Relaxed structures: Ge3N4

In Ge3N4, one Ge atom in 18 was replaced by Li, Ni or Zn. All runs used one cell of 42 atoms, in which the atoms and the lattice relaxed.

Li substituting for Ge in Ge3N4 (P63/m), 1 in 18, spin-polarized, relaxed in r2SCAN:
42
Lattice="8.0356 0.0017 0 -4.0165 7.0328 0 0 0 9.2532" pbc="T T T"
N 5.598 0.259 0.771
N 1.455 2.105 0.771
Li -0.261 2.905 0.771
N 5.12 4.706 0.771
N 0.02 4.797 0.771
Ge 1.741 5.45 0.771
Ge -1.478 5.869 0.771
Ge 5.443 1.216 2.335
Ge 2.296 1.644 2.27
N 4.011 2.345 2.332
Ge 4.268 4.156 2.306
N 2.594 4.935 2.313
N -1.485 6.831 2.334
N -1.155 2.359 2.378
N 0.004 4.684 3.797
N 5.487 0.18 3.865
N 1.444 2.105 3.851
Ge -0.233 2.854 3.866
N 5.134 4.66 3.855
Ge 1.708 5.387 3.854
Ge -1.456 5.813 3.852
Ge 5.485 1.204 5.398
Ge 2.316 1.615 5.398
N -1.094 2.344 5.398
N 4.017 2.313 5.398
Ge 4.272 4.129 5.398
N 2.578 4.885 5.398
N -1.487 6.806 5.398
N 5.487 0.18 6.93
N 1.444 2.105 6.944
Ge -0.233 2.854 6.929
N 5.134 4.66 6.941
Ge 1.708 5.387 6.942
Ge -1.456 5.813 6.943
N 0.004 4.684 6.998
N -1.155 2.359 8.417
Ge 5.443 1.216 8.461
Ge 2.296 1.644 8.526
N 4.011 2.345 8.463
Ge 4.268 4.156 8.489
N 2.594 4.935 8.482
N -1.485 6.831 8.461

Li substituting for Ge in Ge3N4 (P63/m), 1 in 18, spin-polarized, relaxed in PBEsol:
42
Lattice="8.0762 0.0338 0 -4.0087 7.0089 0 0 0 9.2504" pbc="T T T"
N 5.582 0.256 0.771
N 1.513 2.172 0.771
Li -0.274 2.87 0.771
N 0.033 4.754 0.771
N 5.148 4.757 0.771
Ge 1.738 5.419 0.771
Ge -1.439 5.835 0.771
Ge 5.55 1.236 2.333
Ge 2.333 1.661 2.293
N 4.059 2.353 2.336
Ge 4.324 4.183 2.308
N 2.613 4.901 2.311
N -1.488 6.825 2.325
N -1.147 2.351 2.364
Ge -0.255 2.826 3.833
N 0.009 4.67 3.813
N 5.487 0.182 3.863
N 1.48 2.158 3.854
N 5.162 4.72 3.859
Ge 1.721 5.36 3.851
Ge -1.44 5.814 3.853
Ge 5.542 1.202 5.396
Ge 2.336 1.652 5.396
N -1.08 2.312 5.396
N 4.065 2.336 5.396
Ge 4.313 4.172 5.396
N 2.596 4.867 5.396
N -1.469 6.815 5.396
N 5.487 0.182 6.929
N 1.48 2.158 6.938
N 5.162 4.72 6.933
Ge 1.721 5.36 6.941
Ge -1.44 5.814 6.939
Ge -0.255 2.826 6.959
N 0.009 4.67 6.979
N -1.147 2.351 8.428
Ge 5.55 1.236 8.459
Ge 2.333 1.661 8.499
N 4.059 2.353 8.456
Ge 4.324 4.183 8.485
N 2.613 4.901 8.481
N -1.488 6.825 8.467

Ni substituting for Ge in Ge3N4 (P63/m), 1 in 18, spin-polarized, relaxed in r2SCAN:
42
Lattice="8.047 0.0028 0 -4.0211 6.9871 0 0 0 9.2477" pbc="T T T"
N 5.506 0.205 0.771
N 1.491 2.136 0.771
Ni -0.242 2.845 0.771
N -0.005 4.681 0.771
N 5.112 4.7 0.771
Ge 1.703 5.358 0.771
Ge -1.46 5.803 0.771
Ge 5.473 1.199 2.315
Ge 2.331 1.641 2.31
N -1.096 2.289 2.331
N 4.033 2.334 2.323
Ge 4.275 4.151 2.309
N 2.581 4.879 2.313
N -1.485 6.792 2.32
N -0.004 4.66 3.839
N 5.491 0.19 3.857
N 1.449 2.119 3.853
Ge -0.251 2.838 3.852
N 5.127 4.671 3.854
Ge 1.7 5.348 3.852
Ge -1.454 5.788 3.854
Ge 5.479 1.201 5.394
Ge 2.323 1.634 5.394
N -1.099 2.314 5.394
N 4.024 2.322 5.394
Ge 4.275 4.138 5.394
N 2.577 4.865 5.394
N -1.482 6.787 5.394
N 5.491 0.19 6.931
N 1.449 2.119 6.936
Ge -0.251 2.838 6.937
N -0.004 4.66 6.95
N 5.127 4.671 6.935
Ge 1.7 5.348 6.937
Ge -1.454 5.788 6.935
Ge 5.473 1.199 8.474
Ge 2.331 1.641 8.479
N -1.096 2.289 8.458
N 4.033 2.334 8.466
Ge 4.275 4.151 8.479
N 2.581 4.879 8.476
N -1.485 6.792 8.469

Zn substituting for Ge in Ge3N4 (P63/m), 1 in 18, spin-polarized, relaxed in r2SCAN:
42
Lattice="8.0754 0.0307 0 -4.0111 6.9933 0 0 0 9.2544" pbc="T T T"
N 5.567 0.263 0.771
N 1.562 2.153 0.771
Zn -0.268 2.823 0.771
N 5.143 4.733 0.771
N 0.033 4.768 0.771
Ge 1.771 5.434 0.771
Ge -1.481 5.846 0.771
Ge 5.532 1.231 2.341
Ge 2.353 1.653 2.31
N 4.06 2.349 2.342
Ge 4.312 4.169 2.316
N 2.609 4.905 2.315
N -1.48 6.803 2.331
N -1.144 2.318 2.397
N 0.007 4.653 3.797
N 5.481 0.19 3.868
N 1.484 2.136 3.861
Ge -0.241 2.811 3.852
N 5.139 4.724 3.863
Ge 1.71 5.359 3.855
Ge -1.447 5.787 3.858
Ge 5.526 1.208 5.398
Ge 2.35 1.639 5.398
N -1.081 2.301 5.398
N 4.062 2.339 5.398
Ge 4.294 4.171 5.398
N 2.58 4.865 5.398
N -1.457 6.788 5.398
N 5.481 0.19 6.928
N 1.484 2.136 6.936
Ge -0.241 2.811 6.945
N 5.139 4.724 6.933
Ge 1.71 5.359 6.942
Ge -1.447 5.787 6.939
N 0.007 4.653 7
N -1.144 2.318 8.4
Ge 5.532 1.231 8.456
Ge 2.353 1.653 8.486
N 4.06 2.349 8.455
Ge 4.312 4.169 8.481
N 2.609 4.905 8.482
N -1.48 6.803 8.466

Zn substituting for Ge in Ge3N4 (P63/m), 1 in 18, spin-polarized, relaxed in PBEsol:
42
Lattice="8.0887 0.0284 0 -4.0198 7.0009 0 0 0 9.2636" pbc="T T T"
N 5.569 0.243 0.772
N 1.545 2.172 0.772
Zn -0.281 2.839 0.772
N 5.163 4.747 0.772
N 0.031 4.756 0.772
Ge 1.754 5.407 0.772
Ge -1.451 5.849 0.772
Ge 5.53 1.217 2.34
Ge 2.348 1.669 2.305
N 4.067 2.349 2.343
Ge 4.335 4.172 2.315
N 2.622 4.896 2.316
N -1.473 6.824 2.331
N -1.163 2.325 2.389
N 0.006 4.656 3.818
N 5.481 0.175 3.872
N 1.477 2.15 3.862
Ge -0.259 2.813 3.853
N 5.161 4.732 3.867
Ge 1.721 5.347 3.857
Ge -1.441 5.81 3.86
Ge 5.521 1.195 5.404
Ge 2.347 1.657 5.404
N -1.099 2.3 5.404
N 4.067 2.341 5.404
Ge 4.319 4.172 5.404
N 2.594 4.856 5.404
N -1.456 6.811 5.404
N 5.481 0.175 6.936
N 1.477 2.15 6.945
N 5.161 4.732 6.941
Ge -1.441 5.81 6.948
Ge -0.259 2.813 6.955
N 0.006 4.656 6.989
Ge 1.721 5.347 6.951
N -1.163 2.325 8.419
Ge 5.53 1.217 8.468
Ge 2.348 1.669 8.503
N 4.067 2.349 8.465
Ge 4.335 4.172 8.493
N 2.622 4.896 8.491
N -1.473 6.824 8.477
